Relaxed structures: NbW

In NbW, a fraction x of the W atoms was replaced by Mo. Every composition used one cell of 12 atoms with 6 of these sites, and the atoms and the lattice relaxed.

NbW (Imma), relaxed in r2SCAN:
{"group": "Imma", "cell": {"a": 4.552, "b": 4.562, "c": 6.449}, "sites": [["Nb", "4e", 0, 0.25, 0.625], ["W", "4e", 0, 0.25, 0.125]]}

NbW (Imma), relaxed in PBEsol:
{"group": "Imma", "cell": {"a": 4.524, "b": 4.532, "c": 6.407}, "sites": [["Nb", "4e", 0, 0.25, 0.6251], ["W", "4e", 0, 0.25, 0.125]]}

NbW (Imma), relaxed in r2SCAN+rVV10:
{"group": "Imma", "cell": {"a": 4.536, "b": 4.554, "c": 6.434}, "sites": [["Nb", "4e", 0, 0.25, 0.375], ["W", "4e", 0, 0.25, 0.875]]}

Nb6MoW5 (Imm2), relaxed in PBEsol:
{"group": "Imm2", "cell": {"a": 4.529, "b": 13.564, "c": 6.404}, "sites": [["Mo", "2a", 0, 0, 0.9997], ["Nb", "2a", 0, 0, 0.4997], ["Nb", "2b", 0, 0.5, 0.7485], ["Nb", "4d", 0, 0.1662, 0.7507], ["Nb", "4d", 0, 0.3329, 0.5002], ["W", "2b", 0, 0.5, 0.2496], ["W", "4d", 0, 0.1667, 0.2502], ["W", "4d", 0, 0.3335, 0.0001]]}

Nb6MoW5 (Imm2), relaxed in HSE06:
{"group": "Imm2", "cell": {"a": 4.549, "b": 13.588, "c": 6.429}, "sites": [["Mo", "2a", 0, 0, 0.9997], ["Nb", "2a", 0, 0, 0.4996], ["Nb", "2b", 0, 0.5, 0.7481], ["Nb", "4d", 0, 0.1661, 0.751], ["Nb", "4d", 0, 0.3327, 0.5002], ["W", "2b", 0, 0.5, 0.2498], ["W", "4d", 0, 0.1666, 0.25], ["W", "4d", 0, 0.3336, 0.0002]]}

Nb2MoW (Imm2), relaxed in r2SCAN:
{"group": "Imm2", "cell": {"a": 4.547, "b": 4.557, "c": 6.442}, "sites": [["Mo", "2b", 0, 0.5, 0.75], ["Nb", "2a", 0, 0, 0.5], ["Nb", "2b", 0, 0.5, 0.25], ["W", "2a", 0, 0, 0]]}

Nb2MoW (Imm2), relaxed in PBEsol:
{"group": "Imm2", "cell": {"a": 4.516, "b": 4.523, "c": 6.399}, "sites": [["Mo", "2b", 0, 0.5, 0.75], ["Nb", "2a", 0, 0, 0.5], ["Nb", "2b", 0, 0.5, 0.2499], ["W", "2a", 0, 0, 0]]}

Nb2MoW (Imm2), relaxed in r2SCAN+rVV10:
{"group": "Imm2", "cell": {"a": 4.532, "b": 4.547, "c": 6.428}, "sites": [["Mo", "2b", 0, 0.5, 0.75], ["Nb", "2a", 0, 0, 0.5], ["Nb", "2b", 0, 0.5, 0.25], ["W", "2a", 0, 0, 0]]}

Nb6Mo5W (Imm2), relaxed in PBEsol:
{"group": "Imm2", "cell": {"a": 4.515, "b": 13.538, "c": 6.395}, "sites": [["Mo", "2b", 0, 0.5, 0.2508], ["Mo", "4d", 0, 0.1666, 0.2497], ["Mo", "4d", 0, 0.3331, 0.9998], ["Nb", "2a", 0, 0, 0.5005], ["Nb", "2b", 0, 0.5, 0.7516], ["Nb", "4d", 0, 0.1671, 0.7492], ["Nb", "4d", 0, 0.3338, 0.4998], ["W", "2a", 0, 0, 0.0003]]}

Nb6Mo5W (Imm2), relaxed in HSE06:
{"group": "Imm2", "cell": {"a": 4.539, "b": 13.549, "c": 6.408}, "sites": [["Mo", "2b", 0, 0.5, 0.7495], ["Mo", "4d", 0, 0.1666, 0.7504], ["Mo", "4d", 0, 0.3331, 0.0001], ["Nb", "2a", 0, 0, 0.4994], ["Nb", "2b", 0, 0.5, 0.2479], ["Nb", "4d", 0, 0.1673, 0.2509], ["Nb", "4d", 0, 0.334, 0.5005], ["W", "2a", 0, 0, 0.9994]]}

NbMo (Imma), relaxed in r2SCAN:
{"group": "Imma", "cell": {"a": 4.543, "b": 4.549, "c": 6.438}, "sites": [["Mo", "4e", 0, 0.25, 0.125], ["Nb", "4e", 0, 0.25, 0.625]]}

NbMo (Imma), relaxed in PBEsol:
{"group": "Imma", "cell": {"a": 4.511, "b": 4.512, "c": 6.392}, "sites": [["Mo", "4e", 0, 0.25, 0.1251], ["Nb", "4e", 0, 0.25, 0.6249]]}

NbMo (Imma), relaxed in r2SCAN+rVV10:
{"group": "Imma", "cell": {"a": 4.53, "b": 4.539, "c": 6.422}, "sites": [["Mo", "4e", 0, 0.25, 0.125], ["Nb", "4e", 0, 0.25, 0.625]]}

NbMo (Imma), relaxed in HSE06:
{"group": "Imma", "cell": {"a": 4.515, "b": 4.533, "c": 6.405}, "sites": [["Mo", "4e", 0, 0.25, 0.1251], ["Nb", "4e", 0, 0.25, 0.6249]]}
